Crystal record: Co3NiAl2 (Cm)

The starting structure is that of Al (Fm-3m), with 1/2 of the Al replaced by Co and 1/6 of the Al replaced by Ni in one ordered arrangement.

Method
The geometry is from r2SCAN (our DFT code, 500 eV cutoff) under symmetry constraints. Single-point runs followed with the hybrid HSE06 (our DFT code). Values from PBEsol (our DFT code) follow a separate relaxation.

Computing times, on virtual CPUs of a shared AMD EPYC server
Method | k-points | One run
r2SCAN (our DFT code) | 15×8×15 | 2.8 min on 4 CPUs
r2SCAN (VASP) | 15×8×15 | not given
PBEsol (our DFT code) | 15×8×15 | 2.5 min on 2 CPUs
r2SCAN (our DFT code, second run) | 15×8×15 | 2.9 min on 2 CPUs
OFR2 (VASP) | 15×8×15 | not given
HSE06 (our DFT code) | 12×7×12 | 3 min on 16 CPUs
HSEsol (our DFT code) | 12×7×12 | 2.4 min on 16 CPUs
PBEsol+DMFT (w2dynamics) | 14×8×14 | not given
One run is the wall time to compute the 6-atom cell from scratch, at fixed geometry with those k-points, plus any analysis of its bands, orbitals and charges, which differs between methods. DMFT's k-points and times are for primitive cells, which can have fewer atoms, and one run covers its bands and all the iterations of its loop.

r2SCAN tends to overstate a metal's moments. HSE06 tends to make a metal's bands too wide and its moments too large, so a GGA is often nearer to measurement. The density of states is a broadened average over interpolated bands, and can be 20% or more from the value at the Fermi level itself. Bulk Co3NiAl2 was computed with parallel spins. At its relaxed geometry under PBEsol, one antiparallel start ends within 15 meV per magnetic atom, so the true order is left open. That test may not hold for r2SCAN, which finds much larger moments.

Structure
The crystal is monoclinic, Cm (No. 8), with a = 10.556 Å, b = 2.668 Å, c = 5.123 Å, β = 102.2°. Its sites are Al 2a (0.6721, 0, 0.851), 2a (0.9916, 0, 0.481); Co 2a (0.3326, 0, 0.669), 2a (0.6682, 0, 0.343), 2a (0.3336, 0, 0.165); Ni 2a (0.0019, 0, 0.990).

Stability
At 0 K, the machine-learned potential MACE-MPA-0 finds no imaginary vibration at the zone centre.

Properties
Property | r2SCAN | HSE06 | PBEsol
Formation energy (eV/atom) | −0.197 | n/a | −0.237
Spin moment per atom (μB) | 0.82 | 0.98 | 0.41
Volume per atom (Å³) | 11.75 | n/a | 11.23
Density of states at E_F (states/eV per atom) | 0.63 | 0.25 | 1.10

It has no band gap in r2SCAN, and the states at the Fermi level are mainly Co d and Ni d. It has none in HSE06 or HSEsol either. The force field MEAM has no result, as its cell changes shape by over a third as it relaxes. Dynamical mean-field theory (PBEsol+DMFT in w2dynamics; U = 7.3 eV and J = 0.88 eV on Co d; U = 8.5 eV and J = 0.93 eV on Ni d) describes the paramagnet at 600 K. Such results depend on U and J. The paramagnet is a Fermi liquid. It has a mass enhancement of 1.8 and no large unscreened d moment.